Relaxed structures: ZrS2I2

In ZrS2I2, a fraction x of the S atoms was replaced by O. Every composition used one cell of 10 atoms with 4 of these sites, and the atoms and the lattice relaxed.

Zr2S3OI4 (P1), relaxed in rev-vdW-DF2 (VASP):
10
Lattice="3.3827 -6.1691 -0.1019 7.0742 0.0415 -0.1142 2.8975 -2.3075 6.6386" pbc="T T T"
S 4.328 -4.605 0.765
I 7.952 -3.254 1.559
I 3.812 -0.853 1.594
S 10.503 -6.095 1.708
I 9.471 -7.603 4.747
I 5.439 -5.231 4.781
O 2.865 -2.315 5.188
S 9.078 -3.741 5.436
Zr 11.925 -7.621 6.399
Zr 4.295 -3.164 6.572

Zr2S3OI4 (P1), relaxed in r2SCAN+D3(BJ) (VASP):
10
Lattice="3.3846 -6.194 -0.1064 7.0895 0.0477 -0.1101 2.9067 -2.3089 6.7061" pbc="T T T"
S 4.322 -4.641 0.772
I 7.971 -3.261 1.551
I 3.816 -0.842 1.598
S 10.522 -6.112 1.695
I 9.497 -7.642 4.804
I 5.434 -5.248 4.846
O 2.877 -2.315 5.273
S 9.114 -3.718 5.509
Zr 11.947 -7.638 6.468
Zr 4.311 -3.168 6.639

ZrSOI2 (P-1), relaxed in rev-vdW-DF2 (VASP):
{"group": "P-1", "cell": {"a": 6.901, "b": 6.959, "c": 7.451, "alpha": 66.03, "beta": 66.92, "gamma": 62.0}, "sites": [["I", "2i", 0.0771, 0.3945, 0.2599], ["I", "2i", 0.4503, 0.7768, 0.2647], ["O", "2i", 0.051, 0.0744, 0.7851], ["S", "2i", 0.2831, 0.8233, 0.8232], ["Zr", "2i", 0.1355, 0.1362, 0]]}

ZrSOI2 (P-1), relaxed in r2SCAN+D3(BJ) (VASP):
{"group": "P-1", "cell": {"a": 6.925, "b": 6.966, "c": 7.493, "alpha": 65.86, "beta": 67.94, "gamma": 62.17}, "sites": [["I", "2i", 0.0798, 0.3918, 0.2587], ["I", "2i", 0.4564, 0.7749, 0.2608], ["O", "2i", 0.0447, 0.0765, 0.7894], ["S", "2i", 0.274, 0.8293, 0.8246], ["Zr", "2i", 0.1358, 0.1363, 0.9998]]}

Zr2SO3I4 (P1), relaxed in rev-vdW-DF2 (VASP) (doubtful: it relaxed to a cell whose proportions differ from the given one's by over 8%):
10
Lattice="3.1449 -5.9698 -0.4105 6.869 0.2019 -0.0105 2.8513 -1.8053 6.4512" pbc="T T T"
Zr 8.674 -4.959 -0.34
Zr 1.375 -0.759 -0.025
O 3.843 -4.831 0.407
O 10.048 -5.812 1.044
I 7.694 -3.003 1.624
I 3.746 -0.799 1.695
I 9.084 -6.609 4.473
I 5.338 -4.519 4.522
O 2.825 -1.752 4.981
S 8.847 -3.017 5.318

Zr2SO3I4 (P1), relaxed in r2SCAN+D3(BJ) (VASP):
10
Lattice="3.1338 -5.9958 -0.4529 6.8655 0.2131 -0.0012 2.8545 -1.7652 6.5227" pbc="T T T"
Zr 8.657 -4.974 -0.368
Zr 1.373 -0.765 -0.032
O 3.823 -4.878 0.366
O 10.029 -5.842 0.99
I 7.707 -3.014 1.607
I 3.727 -0.765 1.714
I 9.078 -6.592 4.5
I 5.345 -4.486 4.59
O 2.824 -1.709 5.065
S 8.851 -2.948 5.388

ZrO2I2 (P-1), relaxed in rev-vdW-DF2 (VASP) (doubtful: it relaxed to a cell whose proportions differ from the given one's by over 8%):
{"group": "P-1", "cell": {"a": 6.568, "b": 6.825, "c": 7.101, "alpha": 68.32, "beta": 71.68, "gamma": 65.26}, "sites": [["I", "2i", 0.1028, 0.4078, 0.2535], ["I", "2i", 0.452, 0.7943, 0.2838], ["O", "2i", 0.0748, 0.0463, 0.765], ["O", "2i", 0.2177, 0.8422, 0.9029], ["Zr", "2i", 0.1341, 0.1362, 0.0016]]}

ZrO2I2 (P-1), relaxed in r2SCAN+D3(BJ) (VASP):
{"group": "P-1", "cell": {"a": 6.606, "b": 6.799, "c": 7.191, "alpha": 68.35, "beta": 72.36, "gamma": 65.71}, "sites": [["I", "2i", 0.0956, 0.407, 0.2548], ["I", "2i", 0.4554, 0.794, 0.2768], ["O", "2i", 0.0707, 0.0468, 0.7708], ["O", "2i", 0.2116, 0.8442, 0.9052], ["Zr", "2i", 0.1347, 0.1362, 0.0009]]}
